Crystal record: ScAuZnAl (F-43m)

ScAuZnAl was built from ScCuZnAl (F-43m) by replacing Cu by Au.

Method
r2SCAN: meta-GGA DFT (our DFT code), gave the structure
HSE06: hybrid DFT (our DFT code), relaxed for itself

Computing times, on virtual CPUs of a shared AMD EPYC server
Method | k-points | One run
r2SCAN (our DFT code) | 11×11×11 | 31 s on 1 CPU
SCAN (GPAW) | 11×11×11 | not given
HSE06 (our DFT code) | 9×9×9 | 37 s on 4 CPUs
One run is the wall time to compute the 4-atom cell from scratch, at fixed geometry with those k-points, plus any analysis of its bands, orbitals and charges, which differs between methods.

The plasma energy is the unscreened one, from the bands' slopes on the Fermi surface, which was sampled on a fine grid of its own, and not on the k-mesh. It is not the plasmon's energy, which is shifted by transitions between bands. Among metals that have been measured, Drude fits to optical data mostly come within 10% of such values for simple and noble metals. They are up to about 40% lower for transition metals and their compounds, and lower still for strongly correlated ones. Spin-orbit coupling can matter with Au: in tests on metals with 5d elements, it lowered the plasma energy by 5% typically and 17% at most. The resistivity is only the part that phonons cause in a perfect, ordered crystal, by the Boltzmann equation with harmonic phonons and no thermal expansion. ABINIT's is scaled to our DFT code's PBEsol plasma energy. In tests, half of 74 compounds measured 1.1 to 2 times r2SCAN's value, or 1.2 to 2.1 times PBEsol's, in part from their defects. A quarter measured more, carbides often several times as much, and a few about a third less than was computed. Spin-orbit coupling is left out, and can matter with Au: in tests with Ta, W, Re, Ir and Pt, leaving it out put the resistivity 4 to 36% low. HSE06 tends to make a metal's bands too wide and its moments too large, so a GGA is often nearer to measurement.

Properties
Method | Formation energy (eV/atom) | Volume per atom (Å³) | Resistivity from phonons at 300 K (mean over directions), in μΩ cm | Drude plasma energy (mean over directions), in eV
r2SCAN | −0.579 | 16.84 | 25.2 | 5.79
HSE06 | −0.565 | 17.04 | n/a | n/a

It has no band gap in r2SCAN. It has none in HSE06 either. In ABINIT, PBEsol gives a resistivity from phonons at 300 K (mean over directions) of 26.6 μΩ cm (while in our DFT code it gives 21.6 μΩ cm).

Stability
At 0 K, r2SCAN finds no imaginary vibration in a supercell of 256 atoms.

Structure
The crystal is cubic (F-43m). Its primitive cell in fractional coordinates:
a, b, c = 4.567, 4.567, 4.567 Å; α, β, γ = 60°, 60°, 60°
Al 0.5 0.5 0.5
Sc 0 0 0
Au 0.75 0.75 0.75
Zn 0.25 0.25 0.25